Relaxed structures: CuN3

Hydrostatic pressure was applied to CuN3. The atoms and the lattice relaxed at each pressure.

CuN3 (I41/amd), unstable to distortion according to a learned potential, relaxed in r2SCAN+rVV10 (VASP):
{"group": "I4_1/amd", "origin": 2, "cell": {"a": 7.819, "c": 5.845}, "sites": [["Cu", "8c", 0, 0, 0], ["N", "8d", 0, 0, 0.5], ["N", "16h", 0, 0.067, 0.682]]}

CuN3 (I41/amd), unstable to distortion according to a learned potential, relaxed in rev-vdW-DF2 (Quantum ESPRESSO):
{"group": "I4_1/amd", "origin": 2, "cell": {"a": 8.285, "c": 5.793}, "sites": [["Cu", "8c", 0, 0, 0], ["N", "8d", 0, 0, 0.5], ["N", "16h", 0, 0.0601, 0.6863]]}

CuN3 (I41/amd), at 2 GPa, relaxed in r2SCAN+rVV10 (VASP):
{"group": "I4_1/amd", "origin": 2, "cell": {"a": 7.586, "c": 5.887}, "sites": [["Cu", "8c", 0, 0, 0], ["N", "8d", 0, 0, 0.5], ["N", "16h", 0, 0.0686, 0.681]]}

CuN3 (I41/amd), at 2 GPa, relaxed in rev-vdW-DF2 (Quantum ESPRESSO):
{"group": "I4_1/amd", "origin": 2, "cell": {"a": 7.777, "c": 5.847}, "sites": [["Cu", "8c", 0, 0, 0], ["N", "8d", 0, 0, 0.5], ["N", "16h", 0, 0.0686, 0.6824]]}

CuN3 (I41/amd), at 4 GPa, relaxed in r2SCAN+rVV10 (VASP):
{"group": "I4_1/amd", "origin": 2, "cell": {"a": 7.429, "c": 5.92}, "sites": [["Cu", "8c", 0, 0, 0], ["N", "8d", 0, 0, 0.5], ["N", "16h", 0, 0.0689, 0.6807]]}

CuN3 (I41/amd), at 4 GPa, relaxed in rev-vdW-DF2 (Quantum ESPRESSO):
{"group": "I4_1/amd", "origin": 2, "cell": {"a": 7.557, "c": 5.889}, "sites": [["Cu", "8c", 0, 0, 0], ["N", "8d", 0, 0, 0.5], ["N", "16h", 0, 0.0704, 0.6814]]}

CuN3 (I41/amd), at 8 GPa, relaxed in r2SCAN+rVV10 (VASP):
{"group": "I4_1/amd", "origin": 2, "cell": {"a": 7.213, "c": 5.964}, "sites": [["Cu", "8d", 0, 0, 0.5], ["N", "8c", 0, 0, 0], ["N", "16h", 0, 0.0684, 0.1806]]}

CuN3 (I41/amd), at 8 GPa, relaxed in rev-vdW-DF2 (Quantum ESPRESSO):
{"group": "I4_1/amd", "origin": 2, "cell": {"a": 7.29, "c": 5.949}, "sites": [["Cu", "8c", 0, 0, 0], ["N", "8d", 0, 0, 0.5], ["N", "16h", 0, 0.0702, 0.681]]}
